Relaxed structures: In3Al2Sb2As3

A uniaxial stress strained In3Al2Sb2As3 along [1-100]. Positive strain is tensile. Indices refer to the conventional cell of the ordered crystal (R3m). The atoms and the rest of the lattice relaxed, so that the only stress is the imposed one.

In3Al2Sb2As3 (R3m), relaxed in N12 (VASP):
{"group": "R3m", "cell": {"a": 4.304, "c": 52.816}, "sites": [["Al", "3a", 0, 0, 0.054], ["Al", "3a", 0, 0, 0.8463], ["As", "3a", 0, 0, 0.4], ["As", "3a", 0, 0, 0.5997], ["As", "3a", 0, 0, 0.8003], ["In", "3a", 0, 0, 0.2498], ["In", "3a", 0, 0, 0.4502], ["In", "3a", 0, 0, 0.6491], ["Sb", "3a", 0, 0, 0.0041], ["Sb", "3a", 0, 0, 0.1964]]}

In3Al2Sb2As3 (R3m), relaxed in r2SCAN+D3(BJ)-ATM (our DFT code):
{"group": "R3m", "cell": {"a": 4.313, "c": 52.947}, "sites": [["Al", "3a", 0, 0, 0.1537], ["Al", "3a", 0, 0, 0.946], ["As", "3a", 0, 0, 0.1999], ["As", "3a", 0, 0, 0.4002], ["As", "3a", 0, 0, 0.5999], ["In", "3a", 0, 0, 0.3508], ["In", "3a", 0, 0, 0.5499], ["In", "3a", 0, 0, 0.7501], ["Sb", "3a", 0, 0, 0.8034], ["Sb", "3a", 0, 0, 0.996]]}

In3Al2Sb2As3 (R3m), relaxed in r2SCAN0+SOC (our DFT code):
{"group": "R3m", "cell": {"a": 4.3, "c": 52.851}, "sites": [["Al", "3a", 0, 0, 0.0538], ["Al", "3a", 0, 0, 0.8463], ["As", "3a", 0, 0, 0.4002], ["As", "3a", 0, 0, 0.5999], ["As", "3a", 0, 0, 0.8001], ["In", "3a", 0, 0, 0.2499], ["In", "3a", 0, 0, 0.4501], ["In", "3a", 0, 0, 0.6493], ["Sb", "3a", 0, 0, 0.0038], ["Sb", "3a", 0, 0, 0.1967]]}

In3Al2Sb2As3 (R3m), -2% uniaxial strain along [1-100], relaxed in r2SCAN (our DFT code):
{"group": "Cm", "cell": {"a": 7.352, "b": 4.364, "c": 17.927, "beta": 97.33}, "sites": [["Al", "2a", 0.1551, 0, 0.4614], ["Al", "2a", 0.4466, 0.5, 0.8382], ["As", "2a", 0.0994, 0.5, 0.7994], ["As", "2a", 0.1989, 0, 0.5994], ["As", "2a", 0.3985, 0, 0.2004], ["In", "2a", 0.0515, 0.5, 0.6499], ["In", "2a", 0.2511, 0.5, 0.2508], ["In", "2a", 0.3525, 0, 0.0528], ["Sb", "2a", 0.3023, 0.5, 0.4101], ["Sb", "2a", 0.4942, 0.5, 0.9877]]}

In3Al2Sb2As3 (R3m), -2% uniaxial strain along [1-100], relaxed in PBEsol (our DFT code):
{"group": "Cm", "cell": {"a": 7.329, "b": 4.356, "c": 17.85, "beta": 97.29}, "sites": [["Al", "2a", 0.0537, 0, 0.1628], ["Al", "2a", 0.345, 0.5, 0.5386], ["As", "2a", 0.1019, 0.5, 0.7994], ["As", "2a", 0.3014, 0.5, 0.4002], ["As", "2a", 0.4009, 0, 0.2002], ["In", "2a", 0.1458, 0.5, 0.9469], ["In", "2a", 0.2492, 0, 0.7491], ["In", "2a", 0.4487, 0, 0.35], ["Sb", "2a", 0.0054, 0, 0.0126], ["Sb", "2a", 0.1979, 0, 0.59]]}

In3Al2Sb2As3 (R3m), -2% uniaxial strain along [1-100], relaxed in r2SCAN+D3(BJ)-ATM (our DFT code):
{"group": "Cm", "cell": {"a": 7.322, "b": 4.347, "c": 17.857, "beta": 97.31}, "sites": [["Al", "2a", 0.1552, 0, 0.4614], ["Al", "2a", 0.4469, 0.5, 0.8381], ["As", "2a", 0.0996, 0.5, 0.7995], ["As", "2a", 0.1989, 0, 0.5994], ["As", "2a", 0.3984, 0, 0.2004], ["In", "2a", 0.0516, 0.5, 0.65], ["In", "2a", 0.2511, 0.5, 0.2508], ["In", "2a", 0.3522, 0, 0.0528], ["Sb", "2a", 0.3023, 0.5, 0.41], ["Sb", "2a", 0.4938, 0.5, 0.9875]]}

In3Al2Sb2As3 (R3m), -2% uniaxial strain along [1-100], relaxed in HSE06 (our DFT code):
{"group": "Cm", "cell": {"a": 7.346, "b": 4.356, "c": 17.911, "beta": 97.34}, "sites": [["Al", "2a", 0.1552, 0, 0.4612], ["Al", "2a", 0.4466, 0.5, 0.8391], ["As", "2a", 0.099, 0.5, 0.7996], ["As", "2a", 0.1989, 0, 0.5994], ["As", "2a", 0.3984, 0, 0.2001], ["In", "2a", 0.0514, 0.5, 0.6501], ["In", "2a", 0.2508, 0.5, 0.2506], ["In", "2a", 0.3521, 0, 0.0521], ["Sb", "2a", 0.3025, 0.5, 0.4097], ["Sb", "2a", 0.4952, 0.5, 0.9881]]}

In3Al2Sb2As3 (R3m), -2% uniaxial strain along [1-100], relaxed in r2SCAN0+SOC (our DFT code):
{"group": "Cm", "cell": {"a": 7.299, "b": 4.328, "c": 17.817, "beta": 97.31}, "sites": [["Al", "2a", 0.1549, 0, 0.4613], ["Al", "2a", 0.446, 0.5, 0.839], ["As", "2a", 0.0983, 0.5, 0.7994], ["As", "2a", 0.1986, 0, 0.5995], ["As", "2a", 0.3984, 0, 0.2001], ["In", "2a", 0.0511, 0.5, 0.6501], ["In", "2a", 0.2507, 0.5, 0.2505], ["In", "2a", 0.3535, 0, 0.0525], ["Sb", "2a", 0.3022, 0.5, 0.4094], ["Sb", "2a", 0.4964, 0.5, 0.9882]]}

In3Al2Sb2As3 (R3m), -1% uniaxial strain along [1-100], relaxed in r2SCAN (our DFT code):
{"group": "Cm", "cell": {"a": 7.427, "b": 4.348, "c": 17.907, "beta": 97.69}, "sites": [["Al", "2a", 0.1545, 0, 0.4613], ["Al", "2a", 0.4463, 0.5, 0.8383], ["As", "2a", 0.0997, 0.5, 0.7996], ["As", "2a", 0.1995, 0, 0.5995], ["As", "2a", 0.3993, 0, 0.2004], ["In", "2a", 0.0508, 0.5, 0.6497], ["In", "2a", 0.2505, 0.5, 0.2505], ["In", "2a", 0.3514, 0, 0.0524], ["Sb", "2a", 0.303, 0.5, 0.4102], ["Sb", "2a", 0.495, 0.5, 0.988]]}

In3Al2Sb2As3 (R3m), -1% uniaxial strain along [1-100], relaxed in PBEsol (our DFT code):
{"group": "Cm", "cell": {"a": 7.404, "b": 4.339, "c": 17.832, "beta": 97.68}, "sites": [["Al", "2a", 0.1544, 0, 0.4612], ["Al", "2a", 0.4462, 0.5, 0.8371], ["As", "2a", 0.0998, 0.5, 0.7999], ["As", "2a", 0.1994, 0, 0.5999], ["As", "2a", 0.3989, 0, 0.2007], ["In", "2a", 0.0507, 0.5, 0.6498], ["In", "2a", 0.2504, 0.5, 0.2507], ["In", "2a", 0.3527, 0, 0.0529], ["Sb", "2a", 0.3028, 0.5, 0.4101], ["Sb", "2a", 0.4947, 0.5, 0.9877]]}

In3Al2Sb2As3 (R3m), -1% uniaxial strain along [1-100], relaxed in r2SCAN+D3(BJ)-ATM (our DFT code):
{"group": "Cm", "cell": {"a": 7.396, "b": 4.33, "c": 17.84, "beta": 97.68}, "sites": [["Al", "2a", 0.1544, 0, 0.4613], ["Al", "2a", 0.4463, 0.5, 0.8382], ["As", "2a", 0.0996, 0.5, 0.7997], ["As", "2a", 0.1994, 0, 0.5996], ["As", "2a", 0.3993, 0, 0.2005], ["In", "2a", 0.0507, 0.5, 0.6498], ["In", "2a", 0.2506, 0.5, 0.2506], ["In", "2a", 0.3517, 0, 0.0525], ["Sb", "2a", 0.3029, 0.5, 0.4101], ["Sb", "2a", 0.4952, 0.5, 0.9878]]}

In3Al2Sb2As3 (R3m), -1% uniaxial strain along [1-100], relaxed in HSE06 (our DFT code):
{"group": "Cm", "cell": {"a": 7.421, "b": 4.34, "c": 17.898, "beta": 97.69}, "sites": [["Al", "2a", 0.1544, 0, 0.4611], ["Al", "2a", 0.4461, 0.5, 0.839], ["As", "2a", 0.0992, 0.5, 0.7997], ["As", "2a", 0.1994, 0, 0.5996], ["As", "2a", 0.3992, 0, 0.2002], ["In", "2a", 0.0506, 0.5, 0.6499], ["In", "2a", 0.2503, 0.5, 0.2504], ["In", "2a", 0.3517, 0, 0.052], ["Sb", "2a", 0.303, 0.5, 0.4099], ["Sb", "2a", 0.4963, 0.5, 0.9884]]}

In3Al2Sb2As3 (R3m), -1% uniaxial strain along [1-100], relaxed in r2SCAN0+SOC (our DFT code):
{"group": "Cm", "cell": {"a": 7.374, "b": 4.313, "c": 17.803, "beta": 97.68}, "sites": [["Al", "2a", 0.1543, 0, 0.4611], ["Al", "2a", 0.4461, 0.5, 0.8389], ["As", "2a", 0.0991, 0.5, 0.7995], ["As", "2a", 0.1992, 0, 0.5997], ["As", "2a", 0.3993, 0, 0.2003], ["In", "2a", 0.0504, 0.5, 0.6499], ["In", "2a", 0.2504, 0.5, 0.2504], ["In", "2a", 0.352, 0, 0.0523], ["Sb", "2a", 0.3027, 0.5, 0.4096], ["Sb", "2a", 0.4963, 0.5, 0.9884]]}

In3Al2Sb2As3 (R3m), +1% uniaxial strain along [1-100], relaxed in r2SCAN (our DFT code):
{"group": "Cm", "cell": {"a": 7.577, "b": 4.317, "c": 17.874, "beta": 98.36}, "sites": [["Al", "2a", 0.0538, 0, 0.1617], ["Al", "2a", 0.347, 0.5, 0.539], ["As", "2a", 0.099, 0.5, 0.7993], ["As", "2a", 0.2997, 0.5, 0.4002], ["As", "2a", 0.3997, 0, 0.2002], ["In", "2a", 0.1503, 0.5, 0.948], ["In", "2a", 0.2503, 0, 0.7499], ["In", "2a", 0.4509, 0, 0.3506], ["Sb", "2a", 0.0033, 0, 0.0115], ["Sb", "2a", 0.1961, 0, 0.5895]]}

In3Al2Sb2As3 (R3m), +1% uniaxial strain along [1-100], relaxed in PBEsol (our DFT code):
{"group": "Cm", "cell": {"a": 7.553, "b": 4.297, "c": 17.809, "beta": 98.4}, "sites": [["Al", "2a", 0.0544, 0, 0.163], ["Al", "2a", 0.3469, 0.5, 0.539], ["As", "2a", 0.0984, 0.5, 0.799], ["As", "2a", 0.2993, 0.5, 0.3999], ["As", "2a", 0.3995, 0, 0.1999], ["In", "2a", 0.1514, 0.5, 0.9475], ["In", "2a", 0.25, 0, 0.7496], ["In", "2a", 0.4508, 0, 0.3505], ["Sb", "2a", 0.0035, 0, 0.012], ["Sb", "2a", 0.1959, 0, 0.5896]]}

In3Al2Sb2As3 (R3m), +1% uniaxial strain along [1-100], relaxed in r2SCAN+D3(BJ)-ATM (our DFT code):
{"group": "Cm", "cell": {"a": 7.546, "b": 4.298, "c": 17.806, "beta": 98.37}, "sites": [["Al", "2a", 0.054, 0, 0.162], ["Al", "2a", 0.3469, 0.5, 0.539], ["As", "2a", 0.0989, 0.5, 0.7993], ["As", "2a", 0.2996, 0.5, 0.4002], ["As", "2a", 0.3996, 0, 0.2001], ["In", "2a", 0.1504, 0.5, 0.9479], ["In", "2a", 0.2502, 0, 0.7498], ["In", "2a", 0.4508, 0, 0.3505], ["Sb", "2a", 0.0035, 0, 0.0117], ["Sb", "2a", 0.196, 0, 0.5895]]}

In3Al2Sb2As3 (R3m), +1% uniaxial strain along [1-100], relaxed in HSE06 (our DFT code):
{"group": "Cm", "cell": {"a": 7.571, "b": 4.316, "c": 17.859, "beta": 98.35}, "sites": [["Al", "2a", 0.153, 0, 0.4607], ["Al", "2a", 0.4464, 0.5, 0.8388], ["As", "2a", 0.1005, 0.5, 0.7999], ["As", "2a", 0.2004, 0, 0.5998], ["As", "2a", 0.4008, 0, 0.2005], ["In", "2a", 0.0493, 0.5, 0.6495], ["In", "2a", 0.2497, 0.5, 0.25], ["In", "2a", 0.3498, 0, 0.0515], ["Sb", "2a", 0.3038, 0.5, 0.4102], ["Sb", "2a", 0.4964, 0.5, 0.9889]]}

In3Al2Sb2As3 (R3m), +1% uniaxial strain along [1-100], relaxed in r2SCAN0+SOC (our DFT code):
{"group": "Cm", "cell": {"a": 7.523, "b": 4.287, "c": 17.766, "beta": 98.35}, "sites": [["Al", "2a", 0.1531, 0, 0.4608], ["Al", "2a", 0.4464, 0.5, 0.8387], ["As", "2a", 0.1004, 0.5, 0.7997], ["As", "2a", 0.2005, 0, 0.5999], ["As", "2a", 0.4008, 0, 0.2005], ["In", "2a", 0.0493, 0.5, 0.6495], ["In", "2a", 0.2496, 0.5, 0.25], ["In", "2a", 0.3497, 0, 0.0519], ["Sb", "2a", 0.3038, 0.5, 0.4099], ["Sb", "2a", 0.4964, 0.5, 0.9889]]}

In3Al2Sb2As3 (R3m), +2% uniaxial strain along [1-100], relaxed in r2SCAN (our DFT code):
{"group": "Cm", "cell": {"a": 7.652, "b": 4.302, "c": 17.861, "beta": 98.68}, "sites": [["Al", "2a", 0.1525, 0, 0.4609], ["Al", "2a", 0.4463, 0.5, 0.838], ["As", "2a", 0.1008, 0.5, 0.7999], ["As", "2a", 0.2009, 0, 0.5999], ["As", "2a", 0.4018, 0, 0.2009], ["In", "2a", 0.0485, 0.5, 0.6491], ["In", "2a", 0.2494, 0.5, 0.25], ["In", "2a", 0.3484, 0, 0.052], ["Sb", "2a", 0.3045, 0.5, 0.4107], ["Sb", "2a", 0.497, 0.5, 0.9886]]}

In3Al2Sb2As3 (R3m), +2% uniaxial strain along [1-100], relaxed in PBEsol (our DFT code):
{"group": "Cm", "cell": {"a": 7.628, "b": 4.283, "c": 17.787, "beta": 98.73}, "sites": [["Al", "2a", 0.0543, 0, 0.1631], ["Al", "2a", 0.3475, 0.5, 0.5392], ["As", "2a", 0.0977, 0.5, 0.7989], ["As", "2a", 0.2988, 0.5, 0.3997], ["As", "2a", 0.3989, 0, 0.1997], ["In", "2a", 0.1525, 0.5, 0.9477], ["In", "2a", 0.2504, 0, 0.7499], ["In", "2a", 0.4514, 0, 0.3507], ["Sb", "2a", 0.0032, 0, 0.0118], ["Sb", "2a", 0.1954, 0, 0.5894]]}

In3Al2Sb2As3 (R3m), +2% uniaxial strain along [1-100], relaxed in N12 (VASP):
{"group": "Cm", "cell": {"a": 7.605, "b": 4.272, "c": 17.75, "beta": 98.69}, "sites": [["Al", "2a", 0.1526, 0, 0.4608], ["Al", "2a", 0.446, 0.5, 0.8373], ["As", "2a", 0.1009, 0.5, 0.8004], ["As", "2a", 0.2008, 0, 0.5995], ["As", "2a", 0.4022, 0, 0.2012], ["In", "2a", 0.0485, 0.5, 0.649], ["In", "2a", 0.2496, 0.5, 0.2503], ["In", "2a", 0.3477, 0, 0.0524], ["Sb", "2a", 0.3048, 0.5, 0.4112], ["Sb", "2a", 0.4969, 0.5, 0.988]]}

In3Al2Sb2As3 (R3m), +2% uniaxial strain along [1-100], relaxed in r2SCAN+D3(BJ)-ATM (our DFT code):
{"group": "Cm", "cell": {"a": 7.621, "b": 4.285, "c": 17.787, "beta": 98.69}, "sites": [["Al", "2a", 0.1525, 0, 0.4608], ["Al", "2a", 0.4462, 0.5, 0.8379], ["As", "2a", 0.1008, 0.5, 0.8], ["As", "2a", 0.2009, 0, 0.6], ["As", "2a", 0.4018, 0, 0.2009], ["In", "2a", 0.0485, 0.5, 0.6493], ["In", "2a", 0.2494, 0.5, 0.25], ["In", "2a", 0.3485, 0, 0.0519], ["Sb", "2a", 0.3045, 0.5, 0.4106], ["Sb", "2a", 0.4969, 0.5, 0.9885]]}

In3Al2Sb2As3 (R3m), +2% uniaxial strain along [1-100], relaxed in HSE06 (our DFT code):
{"group": "Cm", "cell": {"a": 7.646, "b": 4.304, "c": 17.834, "beta": 98.66}, "sites": [["Al", "2a", 0.1524, 0, 0.4606], ["Al", "2a", 0.4465, 0.5, 0.8389], ["As", "2a", 0.1008, 0.5, 0.8001], ["As", "2a", 0.2009, 0, 0.6], ["As", "2a", 0.4013, 0, 0.2006], ["In", "2a", 0.0487, 0.5, 0.6494], ["In", "2a", 0.2492, 0.5, 0.2498], ["In", "2a", 0.349, 0, 0.0512], ["Sb", "2a", 0.3042, 0.5, 0.4104], ["Sb", "2a", 0.4969, 0.5, 0.9892]]}

In3Al2Sb2As3 (R3m), +2% uniaxial strain along [1-100], relaxed in r2SCAN0+SOC (our DFT code):
{"group": "Cm", "cell": {"a": 7.597, "b": 4.274, "c": 17.744, "beta": 98.67}, "sites": [["Al", "2a", 0.0535, 0, 0.1613], ["Al", "2a", 0.3475, 0.5, 0.5394], ["As", "2a", 0.0986, 0.5, 0.7994], ["As", "2a", 0.299, 0.5, 0.3999], ["As", "2a", 0.3991, 0, 0.2001], ["In", "2a", 0.1513, 0.5, 0.9484], ["In", "2a", 0.2508, 0, 0.7502], ["In", "2a", 0.4513, 0, 0.3506], ["Sb", "2a", 0.0032, 0, 0.0108], ["Sb", "2a", 0.1958, 0, 0.5899]]}

In3Al2Sb2As3 (R3m), +2% uniaxial strain along [1-100], other dimensions held, relaxed in r2SCAN (our DFT code):
{"group": "Cm", "cell": {"a": 7.652, "b": 4.331, "c": 17.9, "beta": 98.19}, "sites": [["Al", "2a", 0.0539, 0, 0.1618], ["Al", "2a", 0.3469, 0.5, 0.5391], ["As", "2a", 0.0986, 0.5, 0.7992], ["As", "2a", 0.2993, 0.5, 0.4002], ["As", "2a", 0.3996, 0, 0.2002], ["In", "2a", 0.1514, 0.5, 0.948], ["In", "2a", 0.2508, 0, 0.75], ["In", "2a", 0.4515, 0, 0.3509], ["Sb", "2a", 0.0028, 0, 0.0112], ["Sb", "2a", 0.1951, 0, 0.5893]]}

In3Al2Sb2As3 (R3m), +2% uniaxial strain along [1-100], other dimensions held, relaxed in PBEsol (our DFT code):
{"group": "Cm", "cell": {"a": 7.628, "b": 4.318, "c": 17.829, "beta": 98.2}, "sites": [["Al", "2a", 0.0544, 0, 0.1629], ["Al", "2a", 0.3469, 0.5, 0.5392], ["As", "2a", 0.0982, 0.5, 0.7989], ["As", "2a", 0.299, 0.5, 0.3998], ["As", "2a", 0.3994, 0, 0.1998], ["In", "2a", 0.1522, 0.5, 0.9477], ["In", "2a", 0.2507, 0, 0.7499], ["In", "2a", 0.4513, 0, 0.3508], ["Sb", "2a", 0.0029, 0, 0.0116], ["Sb", "2a", 0.195, 0, 0.5894]]}

In3Al2Sb2As3 (R3m), +2% uniaxial strain along [1-100], other dimensions held, relaxed in r2SCAN+D3(BJ)-ATM (our DFT code):
{"group": "Cm", "cell": {"a": 7.62, "b": 4.313, "c": 17.831, "beta": 98.19}, "sites": [["Al", "2a", 0.054, 0, 0.1619], ["Al", "2a", 0.3469, 0.5, 0.5392], ["As", "2a", 0.0986, 0.5, 0.7992], ["As", "2a", 0.2993, 0.5, 0.4001], ["As", "2a", 0.3996, 0, 0.2001], ["In", "2a", 0.1513, 0.5, 0.9481], ["In", "2a", 0.2508, 0, 0.75], ["In", "2a", 0.4515, 0, 0.3508], ["Sb", "2a", 0.0029, 0, 0.0113], ["Sb", "2a", 0.1951, 0, 0.5894]]}

In3Al2Sb2As3 (R3m), +2% uniaxial strain along [1-100], other dimensions held, relaxed in HSE06 (our DFT code):
{"group": "Cm", "cell": {"a": 7.646, "b": 4.328, "c": 17.887, "beta": 98.19}, "sites": [["Al", "2a", 0.0537, 0, 0.161], ["Al", "2a", 0.3471, 0.5, 0.5394], ["As", "2a", 0.099, 0.5, 0.7995], ["As", "2a", 0.2993, 0.5, 0.4001], ["As", "2a", 0.3995, 0, 0.2], ["In", "2a", 0.1508, 0.5, 0.9488], ["In", "2a", 0.251, 0, 0.7502], ["In", "2a", 0.4514, 0, 0.3506], ["Sb", "2a", 0.0029, 0, 0.0108], ["Sb", "2a", 0.1954, 0, 0.5897]]}

In3Al2Sb2As3 (R3m), +2% uniaxial strain along [1-100], other dimensions held, relaxed in r2SCAN0+SOC (our DFT code):
{"group": "Cm", "cell": {"a": 7.597, "b": 4.3, "c": 17.797, "beta": 98.18}, "sites": [["Al", "2a", 0.0536, 0, 0.161], ["Al", "2a", 0.347, 0.5, 0.5393], ["As", "2a", 0.0989, 0.5, 0.7995], ["As", "2a", 0.2992, 0.5, 0.4], ["As", "2a", 0.3994, 0, 0.2002], ["In", "2a", 0.1511, 0.5, 0.9484], ["In", "2a", 0.251, 0, 0.7503], ["In", "2a", 0.4513, 0, 0.3506], ["Sb", "2a", 0.0031, 0, 0.0107], ["Sb", "2a", 0.1954, 0, 0.59]]}
